Cubic MgCo3Sn4O12 from first principles

The starting structure is that of CaCu3Sn4O12 (Im-3), with Cu replaced by Co, and Ca replaced by Mg.

Method
VASP relaxed the atoms and the lattice in PBE+U, with PBE PAW potentials (O, Mg, Co, Sn_d), a 520 eV cutoff, Gaussian smearing of 0.05 eV, U = 3.32 eV on Co d and 4×4×4 k-points along the computed cell's own vectors. r2SCAN was run once at that geometry, with no U, from the same starting spins. The spins are collinear and spin–orbit coupling is left out, so no moment has an orbital part. An atom's moment is the part within a sphere round it, so the atoms' moments needn't add up to the cell's. In a test, such moments on V to Ni lay typically 0.2 to 0.4 μB from measured ordered moments. In a test, a search of spin orders like the one below ended with antiparallel spins for three in four known antiferromagnets, and with parallel ones for seven in eight ferromagnets.

Computing times, on virtual CPUs of a shared Intel Xeon server
Method | k-points | Work | Runs | Total CPU time
PBE+U (VASP) | 4×4×4 | 1 cell of 20 atoms, relaxed | 5 | 69 min
r2SCAN (VASP) | 4×4×4 | 1 cell of 20 atoms, fixed geometry | 1 | 39 min
A total includes any relaxation, mostly from another method's geometry, and further runs for band edges, spin states, other properties or references, whose cells and meshes can differ.

A machine-learned potential finds that the relaxed structure, once disturbed, distorts and gains about 38 meV per atom or more. The PBE+U formation energy is against the pure elements, each relaxed by the same method but with no U on Co. It includes the fitted corrections of Wang et al. (2021) that the Materials Project uses: −0.687 eV for each O and −1.638 eV for each Co. In a test on known compounds, such values lay typically 0.05 eV per atom from measured enthalpies, and over 0.18 in one case of ten. It doesn't show whether the crystal is stable against other compounds.

Structure
The crystal is cubic (Im-3). Its 20-atom cell in POSCAR format:
MgCo3Sn4O12
1.0
-3.8908 3.8908 3.8908
3.8908 -3.8908 3.8908
3.8908 3.8908 -3.8908
O Mg Co Sn
12 1 3 4
Direct
0.3051 0.132 0.8269
0.6949 0.868 0.1731
0.6949 0.5217 0.8269
0.4783 0.1731 0.3051
0.1731 0.3051 0.4783
0.8269 0.3051 0.132
0.868 0.1731 0.6949
0.8269 0.6949 0.5217
0.3051 0.4783 0.1731
0.5217 0.8269 0.6949
0.1731 0.6949 0.868
0.132 0.8269 0.3051
0 0 0
0.5 0 0.5
0.5 0.5 0
0 0.5 0.5
0.5 0.5 0.5
0.5 0 0
0 0.5 0
0 0 0.5

Spin moments in μB, in the same order of atoms:
PBE+U: 0.05 0.05 0.05 0.04 −0.03 −0.03 0.04 −0.03 0.05 0.04 −0.03 0.04 0.00 2.69 2.69 −2.69 0.00 0.00 0.00 0.00
r2SCAN: 0.06 0.06 0.06 0.04 −0.04 −0.04 0.04 −0.04 0.06 0.04 −0.04 0.04 0.00 2.65 2.65 −2.65 0.00 0.00 0.00 0.00

Results
Net spin moment of the 20-atom cell: PBE+U gives 3.00 μB, r2SCAN gives 3.00 μB
Formation energy: PBE+U gives −1.804 eV/atom
Volume: PBE+U gives 11.78 Å³ per atom

In PBE+U the state given has antiparallel spins that don't cancel, and a gap at the computed k-points. Its spins started with sizes of 4 μB on Co. The crystal was first relaxed from a start with parallel spins, and one other pattern of signs was then tried at that geometry. That lay 2 meV per atom of Co below the first state, so it was relaxed in its turn and is the one given. The first had parallel spins, with a net moment of 9.00 μB for this cell. So small a difference leaves the true order open. The relaxation kept the symmetry of the atoms and their starting spins. Any distortions of under 0.02 Å were then averaged out.